Relaxed structures: MoSi2C3

One point defect at a time was put into MoSi2C3: C vacancy (site 5 of 6); Mo vacancy (site 1 of 2); C-on-Mo antisite (site 1 of 2). The perfect cell has 48 atoms. Its lattice was held, and the atoms relaxed.

MoSi2C3 (P3m1), relaxed in r2SCAN (VASP):
{"group": "P3m1", "cell": {"a": 3.102, "c": 16.024}, "sites": [["C", "1a", 0, 0, 0.4543], ["C", "1a", 0, 0, 0.8011], ["C", "1b", "1/3", "2/3", 0.1151], ["C", "1b", "1/3", "2/3", 0.6443], ["C", "1c", "2/3", "1/3", 0.2705], ["C", "1c", "2/3", "1/3", 0.9578], ["Mo", "1a", 0, 0, 0.3295], ["Mo", "1b", "1/3", "2/3", 0.5119], ["Si", "1a", 0, 0, 0.6817], ["Si", "1b", "1/3", "2/3", 0.996], ["Si", "1c", "2/3", "1/3", 0.1527], ["Si", "1c", "2/3", "1/3", 0.8389]]}

A neutral C vacancy (site 5 of 6) in MoSi2C3 (P3m1), 48-atom cell, relaxed in r2SCAN (VASP):
{"group": "P3m1", "cell": {"a": 6.204, "c": 16.024}, "sites": [["C", "1a", 0, 0, 0.2017], ["C", "1b", "1/3", "2/3", 0.0429], ["C", "1b", "1/3", "2/3", 0.732], ["C", "1c", "2/3", "1/3", 0.3573], ["C", "1c", "2/3", "1/3", 0.883], ["C", "3d", 0.0008, 0.5004, 0.202], ["C", "3d", 0.0081, 0.5041, 0.5368], ["C", "3d", 0.1657, 0.3314, 0.3612], ["C", "3d", 0.166, 0.332, 0.8843], ["C", "3d", 0.3317, 0.1658, 0.7255], ["C", "3d", 0.3338, 0.1669, 0.0434], ["Mo", "1a", 0, 0, 0.6594], ["Mo", "1c", "2/3", "1/3", 0.4843], ["Mo", "3d", 0.0115, 0.5058, 0.6634], ["Mo", "3d", 0.1446, 0.2892, 0.4976], ["Si", "1a", 0, 0, 0.3222], ["Si", "1b", "1/3", "2/3", 0.1625], ["Si", "1b", "1/3", "2/3", 0.8483], ["Si", "1c", "2/3", "1/3", 0.0034], ["Si", "3d", 0.0045, 0.5023, 0.322], ["Si", "3d", 0.1662, 0.3323, 0.004], ["Si", "3d", 0.3327, 0.1663, 0.8443], ["Si", "3d", 0.3331, 0.1665, 0.163]]}

A neutral C vacancy (site 5 of 6) in MoSi2C3 (P3m1), 48-atom cell, relaxed in PBEsol (VASP):
{"group": "P3m1", "cell": {"a": 6.187, "c": 16.005}, "sites": [["C", "1a", 0, 0, 0.2023], ["C", "1b", "1/3", "2/3", 0.043], ["C", "1b", "1/3", "2/3", 0.7311], ["C", "1c", "2/3", "1/3", 0.359], ["C", "1c", "2/3", "1/3", 0.8825], ["C", "3d", 0.0008, 0.5004, 0.2027], ["C", "3d", 0.0112, 0.5056, 0.5366], ["C", "3d", 0.1657, 0.3313, 0.3627], ["C", "3d", 0.1659, 0.3317, 0.8839], ["C", "3d", 0.3295, 0.1648, 0.7242], ["C", "3d", 0.3339, 0.167, 0.0435], ["Mo", "1a", 0, 0, 0.6576], ["Mo", "1c", "2/3", "1/3", 0.4857], ["Mo", "3d", 0.0108, 0.5054, 0.6628], ["Mo", "3d", 0.1446, 0.2891, 0.4971], ["Si", "1a", 0, 0, 0.3229], ["Si", "1b", "1/3", "2/3", 0.1628], ["Si", "1b", "1/3", "2/3", 0.8478], ["Si", "1c", "2/3", "1/3", 0.0031], ["Si", "3d", 0.0042, 0.5021, 0.3229], ["Si", "3d", 0.1661, 0.3322, 0.0038], ["Si", "3d", 0.3327, 0.1663, 0.8434], ["Si", "3d", 0.3332, 0.1666, 0.1633]]}

A neutral Mo vacancy (site 1 of 2) in MoSi2C3 (P3m1), 48-atom cell, relaxed in r2SCAN (VASP):
{"group": "P3m1", "cell": {"a": 6.204, "c": 16.024}, "sites": [["C", "1a", 0, 0, 0.1996], ["C", "1a", 0, 0, 0.5326], ["C", "1b", "1/3", "2/3", 0.0418], ["C", "1b", "1/3", "2/3", 0.7307], ["C", "1c", "2/3", "1/3", 0.3552], ["C", "1c", "2/3", "1/3", 0.8859], ["C", "3d", 0.0003, 0.5002, 0.199], ["C", "3d", 0.166, 0.3321, 0.8844], ["C", "3d", 0.1669, 0.3338, 0.3564], ["C", "3d", 0.3331, 0.1666, 0.0424], ["C", "3d", 0.3582, 0.1791, 0.7289], ["C", "3d", 0.5024, 0.0048, 0.5475], ["Mo", "1c", "2/3", "1/3", 0.4862], ["Mo", "3d", 0.1684, 0.3368, 0.4892], ["Mo", "3d", 0.5001, 0.0003, 0.6739], ["Si", "1a", 0, 0, 0.3185], ["Si", "1b", "1/3", "2/3", 0.1606], ["Si", "1b", "1/3", "2/3", 0.8486], ["Si", "1c", "2/3", "1/3", 0.0039], ["Si", "3d", 0.0001, 0.5, 0.3182], ["Si", "3d", 0.1662, 0.3325, 0.0036], ["Si", "3d", 0.333, 0.1665, 0.161], ["Si", "3d", 0.3351, 0.1675, 0.8461]]}

A neutral Mo vacancy (site 1 of 2) in MoSi2C3 (P3m1), 48-atom cell, relaxed in PBEsol (VASP):
{"group": "P3m1", "cell": {"a": 6.187, "c": 16.005}, "sites": [["C", "1a", 0, 0, 0.2001], ["C", "1a", 0, 0, 0.5338], ["C", "1b", "1/3", "2/3", 0.0417], ["C", "1b", "1/3", "2/3", 0.7304], ["C", "1c", "2/3", "1/3", 0.356], ["C", "1c", "2/3", "1/3", 0.8854], ["C", "3d", 0.0005, 0.5002, 0.1995], ["C", "3d", 0.1659, 0.3318, 0.8841], ["C", "3d", 0.1668, 0.3336, 0.3577], ["C", "3d", 0.3332, 0.1666, 0.0425], ["C", "3d", 0.3571, 0.1785, 0.7278], ["C", "3d", 0.5029, 0.0058, 0.5473], ["Mo", "1c", "2/3", "1/3", 0.4859], ["Mo", "3d", 0.0005, 0.5002, 0.673], ["Mo", "3d", 0.1686, 0.3372, 0.4893], ["Si", "1a", 0, 0, 0.3191], ["Si", "1b", "1/3", "2/3", 0.1607], ["Si", "1b", "1/3", "2/3", 0.8484], ["Si", "1c", "2/3", "1/3", 0.0037], ["Si", "3d", 0.0002, 0.5001, 0.3188], ["Si", "3d", 0.1662, 0.3324, 0.0034], ["Si", "3d", 0.333, 0.1665, 0.1612], ["Si", "3d", 0.3351, 0.1676, 0.8454]]}

A neutral C-on-Mo antisite (site 1 of 2) in MoSi2C3 (P3m1), 48-atom cell, relaxed in r2SCAN (VASP):
{"group": "P3m1", "cell": {"a": 6.204, "c": 16.024}, "sites": [["C", "1a", 0, 0, 0.3603], ["C", "1a", 0, 0, 0.8731], ["C", "1b", "1/3", "2/3", 0.1989], ["C", "1b", "1/3", "2/3", 0.5812], ["C", "1b", "1/3", "2/3", 0.6818], ["C", "1c", "2/3", "1/3", 0.0407], ["C", "1c", "2/3", "1/3", 0.7272], ["C", "3d", 0.001, 0.5005, 0.8815], ["C", "3d", 0.0029, 0.5015, 0.3598], ["C", "3d", 0.1659, 0.3319, 0.04], ["C", "3d", 0.1946, 0.3892, 0.7164], ["C", "3d", 0.3336, 0.1668, 0.2004], ["C", "3d", 0.3471, 0.1736, 0.5478], ["Mo", "1a", 0, 0, 0.4928], ["Mo", "3d", 0.0279, 0.5139, 0.4958], ["Mo", "3d", 0.3183, 0.1591, 0.6703], ["Si", "1a", 0, 0, 0.9987], ["Si", "1b", "1/3", "2/3", 0.3208], ["Si", "1c", "2/3", "1/3", 0.1613], ["Si", "1c", "2/3", "1/3", 0.8445], ["Si", "3d", 0.0008, 0.5004, 0.0014], ["Si", "3d", 0.1664, 0.3328, 0.1609], ["Si", "3d", 0.1702, 0.3404, 0.8386], ["Si", "3d", 0.3342, 0.1671, 0.3218]]}

A neutral C-on-Mo antisite (site 1 of 2) in MoSi2C3 (P3m1), 48-atom cell, relaxed in PBEsol (VASP):
{"group": "P3m1", "cell": {"a": 6.187, "c": 16.005}, "sites": [["C", "1a", 0, 0, 0.1995], ["C", "1a", 0, 0, 0.5808], ["C", "1a", 0, 0, 0.6805], ["C", "1b", "1/3", "2/3", 0.0408], ["C", "1b", "1/3", "2/3", 0.7264], ["C", "1c", "2/3", "1/3", 0.362], ["C", "1c", "2/3", "1/3", 0.8725], ["C", "3d", 0.0002, 0.5001, 0.2012], ["C", "3d", 0.0143, 0.5071, 0.5477], ["C", "3d", 0.1651, 0.3302, 0.3615], ["C", "3d", 0.166, 0.332, 0.8811], ["C", "3d", 0.2761, 0.1381, 0.715], ["C", "3d", 0.335, 0.1675, 0.0401], ["Mo", "1c", "2/3", "1/3", 0.4934], ["Mo", "3d", 0.153, 0.3061, 0.4959], ["Mo", "3d", 0.5073, 0.0146, 0.6701], ["Si", "1a", 0, 0, 0.3213], ["Si", "1b", "1/3", "2/3", 0.1615], ["Si", "1b", "1/3", "2/3", 0.8441], ["Si", "1c", "2/3", "1/3", 0.9981], ["Si", "3d", 0.0009, 0.5005, 0.3227], ["Si", "3d", 0.1662, 0.3324, 0.0011], ["Si", "3d", 0.3266, 0.1633, 0.8374], ["Si", "3d", 0.334, 0.167, 0.1611]]}
